Computed properties of SbNbF8 (Cmmm)

The starting structure is that of RuF4 (P2_1/c), with Ru replaced by equal parts of Sb and Nb in one ordered arrangement.

How was it computed?
We optimised the atoms and lattice with plane-wave PBE+D3(BJ) in VASP, keeping the symmetry. We then ran the hybrid PBE0@PBE (GPAW) on the result.

Computing times, on virtual CPUs of a shared server
Method | k-points | One run
PBE+D3(BJ) (VASP) | 4×7×7 | not given
rSCAN (VASP) | 4×7×7 | not given
PBE0@PBE (GPAW) | 3×4×4 | 4.4 min on 4 CPUs
One run is the wall time to compute the 10-atom cell from scratch, at fixed geometry with those k-points, plus any analysis of its bands, orbitals and charges, which differs between methods.

A machine-learned potential finds that this structure, once disturbed, distorts and gains at least 121 meV per atom.

What does the calculation predict?
Property | Method and value
Band gap (eV) | PBE+D3(BJ) gives 1.95, PBE0@PBE gives 4.43
Formation energy (eV/atom) | PBE+D3(BJ) gives −2.661
Volume per atom (Å³) | PBE+D3(BJ) gives 14.54
Harmonic-mean hole mass (m_e) | PBE+D3(BJ) gives 1.71

In PBE+D3(BJ) the gap is indirect; the valence edge is mainly F p and Sb s; the conduction edge is mainly Nb d.

Where are the atoms?
The crystal is orthorhombic (Cmmm). Its primitive cell in extended XYZ format, in Å:
10
Lattice="6.3794 0.0005 0.0005 -0.0003 4.831 -0.6592 -0.0001 -2.8276 5.1044" pbc="T T T"
F 1.828 0.333 3.43
F 3.19 -0.641 1.313
F 0 -0.623 1.323
F 4.551 0.334 3.43
F 1.828 1.67 1.016
F 0 2.626 3.122
F 3.189 2.645 3.133
F 4.551 1.671 1.016
Nb 3.189 1.002 2.223
Sb 0 2.416 -0.33

Nb has 6 F at 1.88 to 1.94 Å; Sb has 6 F at 2.05 to 2.39 Å.